Orthorhombic Ba2Ge3Sn from first principles

This crystal was built from Ba2Ga3Sn (Pmm2) by replacing Ga by Ge.

Structure relaxed by PBEsol in our DFT code. Relaxed separately: the machine-learned potential PET-OMat-S.

Computing times, on virtual CPUs of a shared AMD EPYC server
Method | k-points | One run
PBEsol (our DFT code) | 8×8×5 | 83 s on 1 CPU
rSCAN (VASP) | 8×8×5 | not given
HSE06 (our DFT code) | 7×7×4 | 1.9 min on 4 CPUs
PET-OMat-S | n/a | under 1 s on 1 CPU
One run is the wall time to compute the 6-atom cell from scratch, at fixed geometry with those k-points, plus any analysis of its bands, orbitals and charges, which differs between methods.

The plasma energy is the unscreened one, from the bands' slopes on the Fermi surface, which was sampled on a fine grid of its own, and not on the k-mesh. It is not the plasmon's energy, which is shifted by transitions between bands. Among metals that have been measured, Drude fits to optical data mostly come within 10% of such values for simple and noble metals. They are up to about 40% lower for transition metals and their compounds, and lower still for strongly correlated ones. The mean over directions is a root mean square. The product ρλ of resistivity and mean free path follows from the Fermi surface alone, which was sampled on a fine grid of its own, and not on the k-mesh. It assumes one mean free path λ for all electrons, and gives neither ρ nor λ by itself. The smaller it is, the less resistivity a thin film's or wire's surfaces add. As a guide to real films it is rough: among metals that have been measured, fits to resistivity against thickness match it for some, and are larger for most, at times tenfold. The mean over directions is a harmonic one.

The crystal is orthorhombic (Pmm2). Its primitive cell in JSON:
{"lattice_angstrom": [[4.5546, 0.0, 0.0], [0.0, 4.7913, 0.0], [0.0, 0.0, 8.0008]], "species": ["Ge", "Ge", "Ge", "Sn", "Ba", "Ba"], "fractional": [[0.0, 0.5, 0.3276], [0.0, 0.5, 0.6448], [0.5, 0.5, 0.1784], [0.5, 0.5, 0.8314], [0.0, 0.0, 0.0068], [0.5, 0.0, 0.491]]}

At 0 K, PBEsol finds it unstable, with imaginary vibration at the zone centre (down to 29i cm⁻¹).

Formation energy (eV/atom): PBEsol gives −0.535, PET-OMat-S gives −0.507
Volume per atom (Å³): PBEsol gives 29.10, PET-OMat-S gives 31.05
Drude plasma energy (mean over directions), in eV: PBEsol gives 3.88
Resistivity times mean free path, ρλ (mean over directions), in 10⁻¹⁶ Ω m²: PBEsol gives 21.1

It has no band gap in PBEsol. It has none in HSE06 either.